Computed properties of Te2MoS9 (Cmmm)

This crystal was built from W2MoO9 (Cmmm; itself made from WO3 by substitution) by replacing W by Te, then replacing O by S.

How was it computed?
PBE: plane-wave DFT (VASP), gave the structure
PET-MAD-S 1.6: machine-learned potential, relaxed for itself

Computing times, on virtual CPUs of a shared server
Method | k-points | One run
PBE (VASP) | 4×4×7 | 2.2 min on 12 CPUs
r2SCAN+rVV10 (VASP) | 4×4×7 | 8.8 min on 8 CPUs
HSE06 (VASP) | 2×2×4 | 11 min on 16 CPUs
PET-MAD-S 1.6 | n/a | under 1 s on 1 CPU
One run is the wall time to compute the 12-atom cell from scratch, at fixed geometry with those k-points, plus any analysis of its bands, orbitals and charges, which differs between methods.

An atom moved by 2.3 Å as the cell relaxed, so its bonds may not be those that it was built with. A machine-learned potential finds that this structure, once disturbed, distorts and gains at least 285 meV per atom. The density of states is a broadened average over interpolated bands, and can be 20% or more from the value at the Fermi level itself. The formation energy's elemental references include the S8 molecule.

Where are the atoms?
{"space_group": "Cmmm (No. 65)", "abc_angstrom": [8.103, 17.202, 4.927], "angles": [90, 90, 90], "sites": [["S", "8p", 0.2877, 0.0929, 0], ["S", "4i", 0, 0.0602, 0], ["S", "4f", 0.25, 0.25, 0.5], ["S", "2c", 0, 0.5, 0.5], ["Mo", "2b", 0, 0.5, 0], ["Te", "4e", 0.25, 0.25, 0]]}

What is known of its stability?
At 0 K, PET-MAD-S 1.6 finds it unstable, with imaginary vibration at the zone centre (down to 289i cm⁻¹). In PBE it is unstable against its elements.

What does the calculation predict?
Property | PBE | PET-MAD-S 1.6
Formation energy (eV/atom) | 0.305 | n/a
Volume per atom (Å³) | 28.62 | 27.97
Density of states within 0.4 eV of E_F (states/eV per atom) | 0.62 | n/a

It has no band gap in PBE, and the states at the Fermi level are mainly S p.